Relaxed structures: ScInN2

Biaxial strain was applied to ScInN2 in the (10-10) plane. Positive strain is tensile. Indices refer to the conventional cell of the ordered crystal (R-3m). On the cubic axes of the simpler crystal in which Sc and In aren't told apart, (10-10) is of the type {211}. The atoms and the rest of the lattice relaxed, so that the only stress is the imposed one.

ScInN2 (R-3m), -2.4% biaxial strain in the (10-10) plane, relaxed in PBEsol (Quantum ESPRESSO):
{"group": "C2/m", "cell": {"a": 5.711, "b": 3.172, "c": 5.421, "beta": 111.0}, "sites": [["In", "2a", 0, 0, 0], ["N", "4i", 0.2461, 0, 0.7363], ["Sc", "2d", 0, 0.5, 0.5]]}

ScInN2 (R-3m), -1.2% biaxial strain in the (10-10) plane, relaxed in PBEsol (Quantum ESPRESSO):
{"group": "C2/m", "cell": {"a": 5.669, "b": 3.211, "c": 5.469, "beta": 110.48}, "sites": [["In", "2a", 0, 0, 0], ["N", "4i", 0.2459, 0, 0.7363], ["Sc", "2d", 0, 0.5, 0.5]]}

ScInN2 (R-3m), +1.2% biaxial strain in the (10-10) plane, relaxed in PBEsol (Quantum ESPRESSO):
{"group": "C2/m", "cell": {"a": 5.59, "b": 3.289, "c": 5.557, "beta": 109.21}, "sites": [["In", "2a", 0, 0, 0], ["N", "4i", 0.2448, 0, 0.7363], ["Sc", "2d", 0, 0.5, 0.5]]}

ScInN2 (R-3m), +2.4% biaxial strain in the (10-10) plane, relaxed in PBEsol (Quantum ESPRESSO):
{"group": "C2/m", "cell": {"a": 5.552, "b": 3.328, "c": 5.596, "beta": 108.4}, "sites": [["In", "2a", 0, 0, 0], ["N", "4i", 0.2438, 0, 0.7362], ["Sc", "2d", 0, 0.5, 0.5]]}

ScInN2 (R-3m), +2.4% biaxial strain in the (10-10) plane, other dimensions held, relaxed in PBEsol (Quantum ESPRESSO):
{"group": "C2/m", "cell": {"a": 5.629, "b": 3.328, "c": 5.632, "beta": 109.46}, "sites": [["In", "2a", 0, 0, 0], ["N", "4i", 0.2452, 0, 0.7362], ["Sc", "2d", 0, 0.5, 0.5]]}
